Relaxed structures: ZrNb4VN6

Hydrostatic pressure was applied to ZrNb4VN6. The atoms and the lattice relaxed at each pressure.

ZrNb4VN6 (P3m1), at 4 GPa, relaxed in PBEsol (Quantum ESPRESSO):
{"group": "P3m1", "cell": {"a": 3.075, "c": 14.985}, "sites": [["N", "1a", 0, 0, 0.3201], ["N", "1a", 0, 0, 0.8392], ["N", "1b", "1/3", "2/3", 0.0073], ["N", "1b", "1/3", "2/3", 0.489], ["N", "1c", "2/3", "1/3", 0.1745], ["N", "1c", "2/3", "1/3", 0.6695], ["Nb", "1a", 0, 0, 0.0909], ["Nb", "1b", "1/3", "2/3", 0.7535], ["Nb", "1c", "2/3", "1/3", 0.4054], ["Nb", "1c", "2/3", "1/3", 0.9228], ["V", "1b", "1/3", "2/3", 0.2483], ["Zr", "1a", 0, 0, 0.5794]]}

ZrNb4VN6 (P3m1), at 8 GPa, relaxed in PBEsol (Quantum ESPRESSO):
{"group": "P3m1", "cell": {"a": 3.064, "c": 14.925}, "sites": [["N", "1a", 0, 0, 0.32], ["N", "1a", 0, 0, 0.8391], ["N", "1b", "1/3", "2/3", 0.0073], ["N", "1b", "1/3", "2/3", 0.489], ["N", "1c", "2/3", "1/3", 0.1747], ["N", "1c", "2/3", "1/3", 0.6695], ["Nb", "1a", 0, 0, 0.091], ["Nb", "1b", "1/3", "2/3", 0.7535], ["Nb", "1c", "2/3", "1/3", 0.4054], ["Nb", "1c", "2/3", "1/3", 0.9228], ["V", "1b", "1/3", "2/3", 0.2483], ["Zr", "1a", 0, 0, 0.5794]]}

ZrNb4VN6 (P3m1), at 12 GPa, relaxed in PBEsol (Quantum ESPRESSO):
{"group": "P3m1", "cell": {"a": 3.052, "c": 14.875}, "sites": [["N", "1a", 0, 0, 0.3199], ["N", "1a", 0, 0, 0.8391], ["N", "1b", "1/3", "2/3", 0.0074], ["N", "1b", "1/3", "2/3", 0.4889], ["N", "1c", "2/3", "1/3", 0.175], ["N", "1c", "2/3", "1/3", 0.6694], ["Nb", "1a", 0, 0, 0.0911], ["Nb", "1b", "1/3", "2/3", 0.7534], ["Nb", "1c", "2/3", "1/3", 0.4054], ["Nb", "1c", "2/3", "1/3", 0.9228], ["V", "1b", "1/3", "2/3", 0.2482], ["Zr", "1a", 0, 0, 0.5793]]}
